Relaxed structures: TiCuAl4

Films of TiCuAl4 with (100) faces were cut to different thicknesses. Each has the bulk's composition, and bare surfaces. Indices refer to the conventional cell of the ordered crystal (P4/nmm). The in-plane lattice was held at the bulk's, and all atoms relaxed.

The (100) surface of TiCuAl4 (P4/nmm), 4.0 Å film, relaxed in PBE (GPAW):
12
Lattice="4.0374 0 0 0 13.4599 0 0 0 15.0207" pbc="T T F"
Ti 3.028 1.08 5.606
Al 1.009 2.796 5.705
Al 1.009 13.055 6.785
Al 3.028 3.311 7.22
Cu 1.009 4.842 7.223
Al 1.009 7.446 7.19
Al 3.028 6.014 7.831
Cu 3.028 8.618 7.797
Al 1.009 10.149 7.8
Al 3.028 0.405 8.235
Al 3.028 10.664 9.316
Ti 1.009 12.38 9.415

The (100) surface of TiCuAl4 (P4/nmm), 6.1 Å film, relaxed in PBE (GPAW):
18
Lattice="4.0374 0 0 0 13.4599 0 0 0 17.0414" pbc="T T F"
Al 1.009 6.435 5.931
Cu 3.028 7.86 6.034
Al 1.009 3.938 6.832
Al 1.009 8.924 7.04
Al 1.009 0.334 7.071
Ti 3.028 2.106 7.16
Al 3.028 4.463 8.521
Cu 1.009 5.936 8.521
Al 3.028 7.196 8.521
Al 3.028 9.808 8.521
Ti 1.009 11.337 8.521
Al 3.028 13.069 8.521
Ti 3.028 2.106 9.882
Al 1.009 0.334 9.97
Al 1.009 8.924 10.002
Al 1.009 3.938 10.21
Cu 3.028 7.86 11.007
Al 1.009 6.435 11.11

The (100) surface of TiCuAl4 (P4/nmm), 8.1 Å film, relaxed in PBE (GPAW):
24
Lattice="4.0374 0 0 0 13.4599 0 0 0 19.0621" pbc="T T F"
Ti 3.028 1.296 6.304
Al 1.009 7.766 6.753
Al 1.009 2.83 7.029
Cu 3.028 9.122 7.006
Al 1.009 10.493 7.526
Al 1.009 0.215 7.598
Al 3.028 4.19 7.894
Al 3.028 12.2 7.97
Cu 1.009 5.613 8.083
Al 3.028 7.028 8.51
Ti 3.028 1.474 9.021
Al 3.028 9.878 9.38
Al 1.009 3.582 9.682
Ti 1.009 11.986 10.041
Al 1.009 6.432 10.552
Cu 3.028 7.847 10.979
Al 1.009 1.26 11.092
Al 1.009 9.27 11.168
Al 3.028 2.967 11.536
Al 3.028 13.245 11.464
Al 3.028 10.63 12.033
Cu 1.009 4.338 12.056
Al 3.028 5.694 12.309
Ti 1.009 12.164 12.758
